Relaxed structures: BaRh6Si4

In BaRh6Si4, one Si atom in 12 (9-fold site) was replaced by Ga, Ge or Pb. All runs used one cell of 33 atoms, in which the atoms and the lattice relaxed.

Ga substituting for Si (9-fold site) in BaRh6Si4 (P-6m2), 1 in 12, relaxed in r2SCAN:
{"group": "R32", "cell": {"a": 12.316, "c": 11.453}, "sites": [["Ba", "9d", 0, 0.6682, 0], ["Ga", "3a", 0, 0, 0], ["Rh", "9d", 0, 0.2038, 0], ["Rh", "9e", 0, 0.8696, 0.5], ["Rh", "18f", 0.0003, 0.8681, 0.8289], ["Rh", "18f", 0.001, 0.2004, 0.3346], ["Si", "6c", 0, 0, 0.3344], ["Si", "9e", 0, 0.4586, 0.5], ["Si", "18f", 0.0006, 0.4594, 0.8339]]}

Ga substituting for Si (9-fold site) in BaRh6Si4 (P-6m2), 1 in 12, relaxed in PBEsol:
{"group": "R32", "cell": {"a": 12.257, "c": 11.367}, "sites": [["Ba", "9d", 0, 0.6682, 0], ["Ga", "3a", 0, 0, 0], ["Rh", "9d", 0, 0.2038, 0], ["Rh", "9e", 0, 0.8693, 0.5], ["Rh", "18f", 0.0003, 0.8678, 0.8291], ["Rh", "18f", 0.0009, 0.2005, 0.3344], ["Si", "6c", 0, 0, 0.3343], ["Si", "9e", 0, 0.4602, 0.5], ["Si", "18f", 0.0005, 0.4611, 0.8338]]}

Ge substituting for Si (9-fold site) in BaRh6Si4 (P-6m2), 1 in 12, relaxed in r2SCAN:
{"group": "R32", "cell": {"a": 12.313, "c": 11.456}, "sites": [["Ba", "9e", 0, 0.668, 0.5], ["Ge", "3b", 0, 0, 0.5], ["Rh", "9d", 0, 0.8697, 0], ["Rh", "9e", 0, 0.202, 0.5], ["Rh", "18f", 0.0001, 0.8686, 0.3296], ["Rh", "18f", 0.0004, 0.2004, 0.8341], ["Si", "6c", 0, 0, 0.1652], ["Si", "9d", 0, 0.459, 0], ["Si", "18f", 0.0001, 0.4594, 0.334]]}

Ge substituting for Si (9-fold site) in BaRh6Si4 (P-6m2), 1 in 12, relaxed in PBEsol:
{"group": "R32", "cell": {"a": 12.255, "c": 11.369}, "sites": [["Ba", "9d", 0, 0.6679, 0], ["Ge", "3a", 0, 0, 0], ["Rh", "9d", 0, 0.202, 0], ["Rh", "9e", 0, 0.8694, 0.5], ["Rh", "18f", 0.0001, 0.8683, 0.8298], ["Rh", "18f", 0.0003, 0.2004, 0.334], ["Si", "6c", 0, 0, 0.3346], ["Si", "9e", 0, 0.4606, 0.5], ["Si", "18f", 0.0001, 0.4611, 0.8339]]}

Pb substituting for Si (9-fold site) in BaRh6Si4 (P-6m2), 1 in 12, relaxed in r2SCAN:
{"group": "R32", "cell": {"a": 12.428, "c": 11.521}, "sites": [["Ba", "9e", 0, 0.6716, 0.5], ["Pb", "3b", 0, 0, 0.5], ["Rh", "9d", 0, 0.8698, 0], ["Rh", "9e", 0, 0.2102, 0.5], ["Rh", "18f", 0.0006, 0.8646, 0.3195], ["Rh", "18f", 0.0024, 0.2012, 0.836], ["Si", "6c", 0, 0, 0.1619], ["Si", "9d", 0, 0.4577, 0], ["Si", "18f", 0.0007, 0.46, 0.6642]]}

Pb substituting for Si (9-fold site) in BaRh6Si4 (P-6m2), 1 in 12, relaxed in PBEsol:
{"group": "R32", "cell": {"a": 12.369, "c": 11.43}, "sites": [["Ba", "9e", 0, 0.6716, 0.5], ["Pb", "3b", 0, 0, 0.5], ["Rh", "9d", 0, 0.8694, 0], ["Rh", "9e", 0, 0.2101, 0.5], ["Rh", "18f", 0.0006, 0.8643, 0.3197], ["Rh", "18f", 0.0023, 0.2012, 0.8358], ["Si", "6c", 0, 0, 0.1621], ["Si", "9d", 0, 0.4593, 0], ["Si", "18f", 0.0008, 0.4618, 0.6644]]}
